Orthorhombic BaSrAu2Sn from first principles

BaSrAu2Sn was built from Ba2Au2Sn (Immm) by replacing 50% of the Ba by Sr in an ordered pattern, then rearranging the Ba and Sr atoms into a pattern of space group Imm2.

Method
We optimised the atoms and lattice with plane-wave r2SCAN in VASP, keeping the symmetry. For comparison we relaxed it with PBEsol (GPAW) and the machine-learned potential PET-MAD-S 1.6.

Computing times, on virtual CPUs of a shared Intel Xeon server
Method | k-points | One run
r2SCAN (VASP) | 6×4×4 | not given
r2SCAN (GPAW) | 6×4×4 | 15 min on 8 CPUs
PBEsol (GPAW) | 6×4×4 | 5.8 min on 8 CPUs
PET-MAD-S 1.6 | n/a | under 1 s on 1 CPU
One run is the wall time to compute the 15-atom cell from scratch, at fixed geometry with those k-points, plus any analysis of its bands, orbitals and charges, which differs between methods.

The density of states is a broadened average over interpolated bands, and can be 20% or more from the value at the Fermi level itself. The k-mesh alone can make changes of about 3% in the density of states, so its trend here is hardly resolved.

Properties
Property | Method and value
Formation energy (eV/atom) | r2SCAN gives −0.804, PBEsol gives −0.730, PET-MAD-S 1.6 gives −0.798
Volume per atom (Å³) | r2SCAN gives 28.91, PBEsol gives 27.97, PET-MAD-S 1.6 gives 28.87
Bulk modulus (GPa) | PET-MAD-S 1.6 gives 46
Density of states within 0.4 eV of E_F (states/eV per atom) | r2SCAN gives 0.33, PBEsol gives 0.40

It has no band gap in r2SCAN.

Stability
At 0 K, PET-MAD-S 1.6 finds no imaginary vibration in a supercell of 30 atoms.

Structure
data_BaSrAu2Sn
_symmetry_space_group_name_H-M 'Imm2'
_symmetry_Int_Tables_number 44
_cell_length_a 6.418
_cell_length_b 14.376
_cell_length_c 9.402
_cell_angle_alpha 90
_cell_angle_beta 90
_cell_angle_gamma 90
loop_
_atom_site_label
_atom_site_fract_x
_atom_site_fract_y
_atom_site_fract_z
Sn1 0 0.3336 0.0015
Sn2 0 0 0.0185
Ba1 0 0.1659 0.7091
Sr1 0.5 0 0.209
Sr2 0 0.1665 0.3021
Ba2 0 0.5 0.3028
Au1 0.2793 0.1668 0.0104
Au2 0.2204 0 0.4933